Relaxed structures: ZnAl6SiN8

One point defect at a time was put into ZnAl6SiN8: N vacancy (site 5 of 6); Al vacancy (site 1 of 4); Al interstitial. The perfect cell has 32 atoms. Its lattice was held, and the atoms relaxed.

A neutral N vacancy (site 5 of 6) in ZnAl6SiN8 (Pm), 32-atom cell, spin-polarized, relaxed in PBE:
31
Lattice="5.3796 5.0235 0 5.3914 -5.0235 0 0.0059 -5.0235 -6.2964" pbc="T T T"
Zn 7.223 -7.545 -6.269
N 3.771 -6.91 -6.295
Al 3.612 -5.042 -6.295
N 1.794 -4.561 -6.28
Al 4.522 -7.54 -4.722
Al 6.267 -4.973 -4.722
N 4.435 -4.418 -4.681
N 9.92 -4.423 -4.705
Al 4.461 -2.516 -4.704
Al 6.315 -0.059 -4.707
N 6.283 -6.865 -4.556
N 6.275 -1.96 -4.556
Al 3.494 -5.048 -3.148
N 7.187 -4.291 -3.148
Si 7.162 -2.497 -3.148
Si 1.763 -2.431 -3.148
N 8.874 -1.981 -3.148
N 3.478 -1.862 -3.148
Al 3.601 0.064 -3.148
N 6.275 -1.96 -1.74
N 0.891 -1.841 -1.741
Al 6.267 -4.973 -1.575
N 4.435 -4.418 -1.615
Al 4.461 -2.516 -1.593
Al 6.315 -0.059 -1.59
N 4.529 0.601 -1.591
Al 4.511 2.507 -1.574
Al 8.992 -0.019 -0.002
N 7.173 0.463 -0.016
Zn 7.212 2.502 -0.027
N 3.759 3.137 -0.001

A neutral Al interstitial in ZnAl6SiN8 (Pm), 32-atom cell, spin-polarized, relaxed in PBE:
33
Lattice="5.3796 5.0235 0 5.3914 -5.0235 0 0.0059 -5.0235 -6.2964" pbc="T T T"
Al 4.348 -7.539 -4.759
N 9.795 -4.415 -4.779
Al 4.652 -2.488 -4.669
Al 6.193 -5.277 -4.645
N 4.523 -4.38 -4.557
Al 6.248 0.312 -4.621
N 6.341 -1.586 -4.501
N 6.189 -7.177 -4.435
N 7.185 -4.269 -3.293
Si 7.172 -2.479 -3.25
N 3.461 -1.898 -3.176
Al 3.55 0.03 -3.214
Al 3.556 -4.994 -3.083
N 8.846 -1.898 -3.12
Si 1.787 -2.479 -3.046
N 7.179 0.755 -3.003
N 6.183 -2.153 -1.862
N 0.956 -1.586 -1.796
Al 6.254 -4.711 -1.675
Al 6.187 -0.254 -1.651
N 4.517 0.644 -1.74
Al 4.646 2.535 -1.628
N 4.41 -4.415 -1.518
Al 4.342 -2.515 -1.538
Zn 7.221 -2.46 0
Al 1.953 -1.477 0
N 3.908 -1.527 0
N 7.121 -0.409 0
Al 9.012 -0.21 0
N 1.832 0.444 0
Al 3.807 0.366 0
Zn 6.988 1.443 0
N 3.878 2.932 0
